Relaxed structures: C12H12N2Te2

Hydrostatic pressure was applied to C12H12N2Te2. The atoms and the lattice relaxed at each pressure.

C12H12N2Te2 (P-1), relaxed in r2SCAN+D3(BJ)-ATM+SOC (our DFT code):
{"group": "P-1", "cell": {"a": 6.74, "b": 7.513, "c": 7.713, "alpha": 63.71, "beta": 67.47, "gamma": 87.37}, "sites": [["C", "2i", 0.0223, 0.6782, 0.6351], ["C", "2i", 0.062, 0.2146, 0.5167], ["C", "2i", 0.0728, 0.8366, 0.2745], ["C", "2i", 0.2812, 0.7858, 0.223], ["C", "2i", 0.285, 0.1591, 0.4567], ["C", "2i", 0.3491, 0.6828, 0.3847], ["H", "2i", 0.0137, 0.9173, 0.1524], ["H", "2i", 0.3098, 0.0838, 0.3584], ["H", "2i", 0.3123, 0.0574, 0.5964], ["H", "2i", 0.3883, 0.8252, 0.061], ["H", "2i", 0.41, 0.2913, 0.3665], ["H", "2i", 0.489, 0.3587, 0.6479], ["N", "2i", 0.2216, 0.6282, 0.5877], ["Te", "2i", 0.1721, 0.4146, 0.0391]]}

C12H12N2Te2 (P-1), relaxed in LDA (CP2K):
{"group": "P-1", "cell": {"a": 6.551, "b": 7.272, "c": 7.482, "alpha": 64.4, "beta": 67.93, "gamma": 88.36}, "sites": [["C", "2i", 0.0166, 0.6761, 0.6398], ["C", "2i", 0.0645, 0.2114, 0.5179], ["C", "2i", 0.0765, 0.8416, 0.2694], ["C", "2i", 0.288, 0.7872, 0.22], ["C", "2i", 0.2891, 0.1514, 0.4594], ["C", "2i", 0.3538, 0.6796, 0.3871], ["H", "2i", 0.0191, 0.9283, 0.1413], ["H", "2i", 0.3115, 0.0715, 0.3584], ["H", "2i", 0.3168, 0.0463, 0.6037], ["H", "2i", 0.4017, 0.8283, 0.0533], ["H", "2i", 0.4231, 0.2866, 0.3654], ["H", "2i", 0.4791, 0.3637, 0.645], ["N", "2i", 0.2196, 0.6234, 0.5939], ["Te", "2i", 0.184, 0.4189, 0.0275]]}

C12H12N2Te2 (P-1), at 1 GPa, relaxed in HSE06+D3 (VASP):
{"group": "P-1", "cell": {"a": 6.595, "b": 7.446, "c": 7.524, "alpha": 63.36, "beta": 67.66, "gamma": 87.97}, "sites": [["C", "2i", 0.0203, 0.6787, 0.6311], ["C", "2i", 0.0635, 0.2106, 0.5252], ["C", "2i", 0.0744, 0.8434, 0.2605], ["C", "2i", 0.2855, 0.7918, 0.2076], ["C", "2i", 0.2888, 0.1523, 0.4647], ["C", "2i", 0.3533, 0.6858, 0.374], ["H", "2i", 0.0154, 0.9272, 0.1349], ["H", "2i", 0.3123, 0.044, 0.609], ["H", "2i", 0.3132, 0.0807, 0.3607], ["H", "2i", 0.3952, 0.8338, 0.041], ["H", "2i", 0.4201, 0.2843, 0.3755], ["H", "2i", 0.4818, 0.3554, 0.6592], ["N", "2i", 0.2223, 0.6282, 0.5823], ["Te", "2i", 0.1758, 0.4177, 0.036]]}

C12H12N2Te2 (P-1), at 1 GPa, relaxed in rVV10 (our DFT code):
{"group": "P-1", "cell": {"a": 6.564, "b": 7.321, "c": 7.496, "alpha": 64.08, "beta": 68.0, "gamma": 88.66}, "sites": [["C", "2i", 0.0157, 0.6789, 0.6314], ["C", "2i", 0.0659, 0.208, 0.5277], ["C", "2i", 0.0747, 0.8458, 0.2575], ["C", "2i", 0.2873, 0.7923, 0.2065], ["C", "2i", 0.2923, 0.1474, 0.4698], ["C", "2i", 0.3539, 0.6843, 0.3749], ["H", "2i", 0.0167, 0.9309, 0.1304], ["H", "2i", 0.3151, 0.0394, 0.6156], ["H", "2i", 0.3166, 0.0723, 0.3658], ["H", "2i", 0.3993, 0.8345, 0.0397], ["H", "2i", 0.4259, 0.2818, 0.3799], ["H", "2i", 0.4802, 0.3579, 0.6569], ["N", "2i", 0.2199, 0.6263, 0.5843], ["Te", "2i", 0.1844, 0.4176, 0.0308]]}

C12H12N2Te2 (P-1), at 1 GPa, relaxed in r2SCAN+D3(BJ)-ATM+SOC (our DFT code):
{"group": "P-1", "cell": {"a": 6.574, "b": 7.298, "c": 7.52, "alpha": 64.08, "beta": 67.83, "gamma": 88.27}, "sites": [["C", "2i", 0.0201, 0.6791, 0.6315], ["C", "2i", 0.0641, 0.2104, 0.5243], ["C", "2i", 0.0736, 0.8414, 0.2629], ["C", "2i", 0.2857, 0.7892, 0.2107], ["C", "2i", 0.2898, 0.1511, 0.4645], ["C", "2i", 0.354, 0.6834, 0.3763], ["H", "2i", 0.0138, 0.924, 0.1382], ["H", "2i", 0.3139, 0.043, 0.6079], ["H", "2i", 0.3142, 0.0771, 0.3607], ["H", "2i", 0.3955, 0.8299, 0.0454], ["H", "2i", 0.4208, 0.2854, 0.3761], ["H", "2i", 0.481, 0.3589, 0.6559], ["N", "2i", 0.2231, 0.6273, 0.5837], ["Te", "2i", 0.1771, 0.4143, 0.0361]]}

C12H12N2Te2 (P-1), at 2 GPa, relaxed in HSE06+D3 (VASP):
{"group": "P-1", "cell": {"a": 6.498, "b": 7.259, "c": 7.413, "alpha": 63.69, "beta": 67.71, "gamma": 88.47}, "sites": [["C", "2i", 0.02, 0.6792, 0.6296], ["C", "2i", 0.0641, 0.2088, 0.5288], ["C", "2i", 0.0756, 0.8445, 0.2547], ["C", "2i", 0.2897, 0.7926, 0.2012], ["C", "2i", 0.2914, 0.149, 0.468], ["C", "2i", 0.3582, 0.6864, 0.3696], ["H", "2i", 0.0154, 0.9277, 0.128], ["H", "2i", 0.3137, 0.0377, 0.6143], ["H", "2i", 0.3157, 0.0764, 0.3616], ["H", "2i", 0.4009, 0.8347, 0.0326], ["H", "2i", 0.4257, 0.2839, 0.3788], ["H", "2i", 0.4745, 0.3545, 0.6638], ["N", "2i", 0.2249, 0.6283, 0.5803], ["Te", "2i", 0.1783, 0.4164, 0.0342]]}

C12H12N2Te2 (P-1), at 2 GPa, relaxed in rVV10 (our DFT code):
{"group": "P-1", "cell": {"a": 6.496, "b": 7.164, "c": 7.402, "alpha": 64.3, "beta": 68.03, "gamma": 89.11}, "sites": [["C", "2i", 0.0152, 0.6791, 0.6304], ["C", "2i", 0.0663, 0.2068, 0.5308], ["C", "2i", 0.0759, 0.8469, 0.2523], ["C", "2i", 0.2907, 0.7932, 0.2008], ["C", "2i", 0.294, 0.1446, 0.473], ["C", "2i", 0.3574, 0.6849, 0.3712], ["H", "2i", 0.0173, 0.9316, 0.1239], ["H", "2i", 0.3156, 0.034, 0.6207], ["H", "2i", 0.3188, 0.0685, 0.3671], ["H", "2i", 0.404, 0.8359, 0.0322], ["H", "2i", 0.43, 0.2817, 0.3827], ["H", "2i", 0.4749, 0.3569, 0.6604], ["N", "2i", 0.2213, 0.6259, 0.5829], ["Te", "2i", 0.1866, 0.4171, 0.0289]]}

C12H12N2Te2 (P-1), at 2 GPa, relaxed in r2SCAN+D3(BJ)-ATM+SOC (our DFT code):
{"group": "P-1", "cell": {"a": 6.496, "b": 7.131, "c": 7.414, "alpha": 64.24, "beta": 67.88, "gamma": 88.76}, "sites": [["C", "2i", 0.0196, 0.6798, 0.6303], ["C", "2i", 0.0645, 0.2087, 0.528], ["C", "2i", 0.075, 0.8426, 0.2567], ["C", "2i", 0.2895, 0.7902, 0.2043], ["C", "2i", 0.2921, 0.1481, 0.4683], ["C", "2i", 0.358, 0.6843, 0.3724], ["H", "2i", 0.0143, 0.9246, 0.1305], ["H", "2i", 0.3144, 0.0364, 0.6139], ["H", "2i", 0.317, 0.0737, 0.3619], ["H", "2i", 0.4008, 0.8314, 0.0368], ["H", "2i", 0.426, 0.285, 0.3802], ["H", "2i", 0.4749, 0.3575, 0.6598], ["N", "2i", 0.2246, 0.6272, 0.5823], ["Te", "2i", 0.1797, 0.4138, 0.0341]]}

C12H12N2Te2 (P-1), at 2 GPa, relaxed in LDA (CP2K):
{"group": "P-1", "cell": {"a": 6.386, "b": 6.931, "c": 7.262, "alpha": 64.66, "beta": 68.2, "gamma": 89.47}, "sites": [["C", "2i", 0.0154, 0.6781, 0.635], ["C", "2i", 0.0664, 0.207, 0.5274], ["C", "2i", 0.0769, 0.8451, 0.2547], ["C", "2i", 0.293, 0.79, 0.2041], ["C", "2i", 0.2942, 0.1439, 0.4688], ["C", "2i", 0.3602, 0.6816, 0.3759], ["H", "2i", 0.0165, 0.9302, 0.1239], ["H", "2i", 0.3174, 0.0284, 0.6177], ["H", "2i", 0.3187, 0.0662, 0.3594], ["H", "2i", 0.4089, 0.832, 0.033], ["H", "2i", 0.4343, 0.2848, 0.378], ["H", "2i", 0.4685, 0.3608, 0.6564], ["N", "2i", 0.2223, 0.6234, 0.5884], ["Te", "2i", 0.1886, 0.4173, 0.0248]]}

C12H12N2Te2 (P-1), at 3 GPa, relaxed in r2SCAN+D3(BJ)-ATM+SOC (our DFT code):
{"group": "P-1", "cell": {"a": 6.441, "b": 7.004, "c": 7.344, "alpha": 64.29, "beta": 67.82, "gamma": 89.06}, "sites": [["C", "2i", 0.0193, 0.68, 0.6295], ["C", "2i", 0.0647, 0.208, 0.5306], ["C", "2i", 0.0762, 0.8427, 0.2524], ["C", "2i", 0.2926, 0.7904, 0.1997], ["C", "2i", 0.2935, 0.1462, 0.471], ["C", "2i", 0.3616, 0.6851, 0.3696], ["H", "2i", 0.0146, 0.9232, 0.1253], ["H", "2i", 0.3139, 0.0309, 0.6183], ["H", "2i", 0.3194, 0.0724, 0.3619], ["H", "2i", 0.4051, 0.8318, 0.0307], ["H", "2i", 0.4292, 0.2855, 0.3835], ["H", "2i", 0.4696, 0.3558, 0.6626], ["N", "2i", 0.226, 0.6274, 0.5813], ["Te", "2i", 0.1816, 0.4136, 0.0324]]}

C12H12N2Te2 (P-1), at 3 GPa, relaxed in LDA (CP2K):
{"group": "P-1", "cell": {"a": 6.343, "b": 6.82, "c": 7.206, "alpha": 64.67, "beta": 68.12, "gamma": 89.7}, "sites": [["C", "2i", 0.015, 0.6779, 0.6339], ["C", "2i", 0.0665, 0.2065, 0.5302], ["C", "2i", 0.0781, 0.845, 0.2506], ["C", "2i", 0.2951, 0.1419, 0.472], ["C", "2i", 0.2958, 0.7901, 0.1998], ["C", "2i", 0.3633, 0.6821, 0.3731], ["H", "2i", 0.0171, 0.9287, 0.1187], ["H", "2i", 0.3161, 0.0224, 0.6225], ["H", "2i", 0.3208, 0.0651, 0.3597], ["H", "2i", 0.413, 0.8325, 0.0273], ["H", "2i", 0.4371, 0.2846, 0.3824], ["H", "2i", 0.4639, 0.3593, 0.6588], ["N", "2i", 0.2234, 0.6232, 0.5871], ["Te", "2i", 0.1901, 0.4171, 0.0238]]}
